Relaxed structures: Rb3Ca2Cl7

Biaxial strain was applied to Rb3Ca2Cl7 in the (110) plane. Positive strain is tensile. Indices refer to the conventional cell of the ordered crystal (I4/mmm). The atoms and the rest of the lattice relaxed, so that the only stress is the imposed one.

Rb3Ca2Cl7 (I4/mmm), unstable to distortion according to a learned potential, relaxed in PBEsol (VASP):
{"group": "I4/mmm", "cell": {"a": 5.311, "c": 26.788}, "sites": [["Ca", "4e", 0, 0, 0.1005], ["Cl", "2a", 0, 0, 0], ["Cl", "4e", 0, 0, 0.1994], ["Cl", "8g", 0, 0.5, 0.0968], ["Rb", "2b", 0, 0, 0.5], ["Rb", "4e", 0, 0, 0.318]]}

Rb3Ca2Cl7 (I4/mmm), -2% biaxial strain in the (110) plane, relaxed in PBEsol (VASP):
{"group": "Fmmm", "cell": {"a": 7.361, "b": 7.647, "c": 26.252}, "sites": [["Ca", "8i", 0, 0, 0.1012], ["Cl", "4a", 0, 0, 0], ["Cl", "8i", 0, 0, 0.201], ["Cl", "16j", 0.25, 0.25, 0.0966], ["Rb", "4b", 0, 0, 0.5], ["Rb", "8i", 0, 0, 0.3194]]}

Rb3Ca2Cl7 (I4/mmm), -1% biaxial strain in the (110) plane, relaxed in PBEsol (VASP):
{"group": "Fmmm", "cell": {"a": 7.436, "b": 7.578, "c": 26.52}, "sites": [["Ca", "8i", 0, 0, 0.1009], ["Cl", "4a", 0, 0, 0], ["Cl", "8i", 0, 0, 0.2002], ["Cl", "16j", 0.25, 0.25, 0.0967], ["Rb", "4b", 0, 0, 0.5], ["Rb", "8i", 0, 0, 0.3187]]}

Rb3Ca2Cl7 (I4/mmm), +1% biaxial strain in the (110) plane, relaxed in PBEsol (VASP):
{"group": "Fmmm", "cell": {"a": 7.445, "b": 7.586, "c": 27.056}, "sites": [["Ca", "8i", 0, 0, 0.1002], ["Cl", "4a", 0, 0, 0], ["Cl", "8i", 0, 0, 0.1986], ["Cl", "16j", 0.25, 0.25, 0.0969], ["Rb", "4b", 0, 0, 0.5], ["Rb", "8i", 0, 0, 0.3175]]}

Rb3Ca2Cl7 (I4/mmm), +2% biaxial strain in the (110) plane, relaxed in PBEsol (VASP):
{"group": "Fmmm", "cell": {"a": 7.382, "b": 7.661, "c": 27.323}, "sites": [["Ca", "8i", 0, 0, 0.0998], ["Cl", "4a", 0, 0, 0], ["Cl", "8i", 0, 0, 0.1978], ["Cl", "16j", 0.25, 0.25, 0.0969], ["Rb", "4b", 0, 0, 0.5], ["Rb", "8i", 0, 0, 0.3171]]}

Rb3Ca2Cl7 (I4/mmm), +2% biaxial strain in the (110) plane, other dimensions held, relaxed in PBEsol (VASP):
{"group": "Fmmm", "cell": {"a": 7.511, "b": 7.661, "c": 27.323}, "sites": [["Ca", "8i", 0, 0, 0.4002], ["Cl", "4b", 0, 0, 0.5], ["Cl", "8i", 0, 0, 0.3023], ["Cl", "16j", 0.25, 0.25, 0.097], ["Rb", "4a", 0, 0, 0], ["Rb", "8i", 0, 0, 0.1827]]}
